Magnetic moments of LuNi4P2 (P42/mnm)

The starting structure is Materials Project mp-1104272.

Method
VASP relaxed the atoms and the lattice in PBE, with PBE PAW potentials (P, Ni_pv, Lu_3), a 520 eV cutoff, Gaussian smearing of 0.1 eV and 4×4×8 k-points along the computed cell's own vectors. The spins are collinear and spin–orbit coupling is left out, so no moment has an orbital part. An atom's moment is the part within a sphere round it, so the atoms' moments needn't add up to the cell's.

Computing times, on virtual CPUs of a shared server
Method | k-points | Work | Runs | Total CPU time
PBE (VASP) | 4×4×8 | 1 cell of 14 atoms, relaxed | 5 | 5.6 h
A total includes any relaxation, mostly from another method's geometry, and further runs for band edges, spin states, other properties or references, whose cells and meshes can differ.

The PBE formation energy is against the pure elements, each relaxed by the same method, and has no fitted corrections. In a test on known compounds, such values lay typically 0.05 eV per atom from measured enthalpies, and over 0.18 in one case of ten. It doesn't show whether the crystal is stable against other compounds.

Results
Property | Method and value
Net spin moment of the 14-atom cell | PBE gives 0.00 μB
Formation energy | PBE gives −0.842 eV/atom
Volume | PBE gives 12.62 Å³ per atom

In PBE the state given has no atom with a moment of 0.1 μB or more, and no gap or one of under 0.1 eV. Its spins started with sizes of 1.5 μB on Ni. The crystal was first relaxed from a start with parallel spins, and two other patterns of signs were then tried at that geometry. Both ended with much the same moments as the first. An order that wasn't tried may lie lower. The relaxation kept the symmetry of the atoms and their starting spins. Any distortions of under 0.02 Å were then averaged out.

Structure
The crystal is tetragonal, P42/mnm (No. 136), with a = 7.024 Å, c = 3.580 Å. These and the sites are of the conventional cell, and the computed one has 14 atoms.

Element | Site | Position | Spin moment in PBE (μB)
P | 4g | 0.2206, 0.7794, 0 | 0.00
Ni | 8i | 0.0827, 0.3337, 0 | 0.00
Lu | 2b | 0, 0, 1/2 | 0.00

Experiment
The measured lattice constant a is 7.047 Å (Kliemt, 2018), while PBE gives 7.024 Å. The measured lattice constant c is 3.583 Å (Kliemt, 2018), while PBE gives 3.580 Å.